Relaxed structures: GeSi5N8

A uniaxial stress strained GeSi5N8 along [110]. Positive strain is tensile. The atoms and the rest of the lattice relaxed, so that the only stress is the imposed one.

GeSi5N8 (I-4), -1.5% uniaxial strain along [110], relaxed in LDA (VASP):
{"group": "C2", "cell": {"a": 9.01, "b": 6.575, "c": 6.413, "beta": 134.59}, "sites": [["Ge", "2a", 0, 0.0004, 0], ["N", "4c", 0.0312, 0.4043, 0.3106], ["N", "4c", 0.033, 0.8382, 0.2605], ["N", "4c", 0.22, 0.0958, 0.7519], ["N", "4c", 0.2281, 0.1618, 0.1959], ["Si", "2b", 0, 0.2503, 0.5], ["Si", "4c", 0.1199, 0.623, 0.8708], ["Si", "4c", 0.2487, 0.8766, 0.6287]]}

GeSi5N8 (I-4), -0.75% uniaxial strain along [110], relaxed in LDA (VASP):
{"group": "C2", "cell": {"a": 9.079, "b": 6.544, "c": 6.441, "beta": 134.79}, "sites": [["Ge", "2a", 0, 0.0002, 0], ["N", "4c", 0.0319, 0.4041, 0.3115], ["N", "4c", 0.0333, 0.8383, 0.2609], ["N", "4c", 0.2201, 0.096, 0.7523], ["N", "4c", 0.2278, 0.1617, 0.1949], ["Si", "2b", 0, 0.2502, 0.5], ["Si", "4c", 0.1205, 0.6231, 0.8709], ["Si", "4c", 0.2493, 0.8767, 0.6287]]}

GeSi5N8 (I-4), +0.75% uniaxial strain along [110], relaxed in LDA (VASP):
{"group": "C2", "cell": {"a": 9.153, "b": 6.484, "c": 6.494, "beta": 134.8}, "sites": [["Ge", "2a", 0, 0.9998, 0], ["N", "4c", 0.0329, 0.5964, 0.3125], ["N", "4c", 0.0343, 0.1615, 0.2617], ["N", "4c", 0.22, 0.9036, 0.7531], ["N", "4c", 0.2277, 0.8385, 0.1937], ["Si", "2b", 0, 0.7498, 0.5], ["Si", "4c", 0.1215, 0.377, 0.8719], ["Si", "4c", 0.2493, 0.1233, 0.6277]]}

GeSi5N8 (I-4), +1.5% uniaxial strain along [110], relaxed in LDA (VASP):
{"group": "C2", "cell": {"a": 9.159, "b": 6.455, "c": 6.519, "beta": 134.59}, "sites": [["Ge", "2a", 0, 0.9996, 0], ["N", "4c", 0.0332, 0.5966, 0.3127], ["N", "4c", 0.0349, 0.1613, 0.2621], ["N", "4c", 0.2198, 0.9033, 0.7535], ["N", "4c", 0.2278, 0.8386, 0.1935], ["Si", "2b", 0, 0.7497, 0.5], ["Si", "4c", 0.1219, 0.3771, 0.8729], ["Si", "4c", 0.2487, 0.1234, 0.6266]]}

GeSi5N8 (I-4), +1.5% uniaxial strain along [110], other dimensions held, relaxed in LDA (VASP):
{"group": "C2", "cell": {"a": 9.147, "b": 6.514, "c": 6.517, "beta": 134.57}, "sites": [["Ge", "2a", 0, 0.9996, 0], ["N", "4c", 0.0331, 0.5957, 0.3132], ["N", "4c", 0.0349, 0.1621, 0.2616], ["N", "4c", 0.2193, 0.9042, 0.753], ["N", "4c", 0.2274, 0.8379, 0.1931], ["Si", "2b", 0, 0.7496, 0.5], ["Si", "4c", 0.1215, 0.377, 0.8724], ["Si", "4c", 0.2486, 0.1235, 0.627]]}
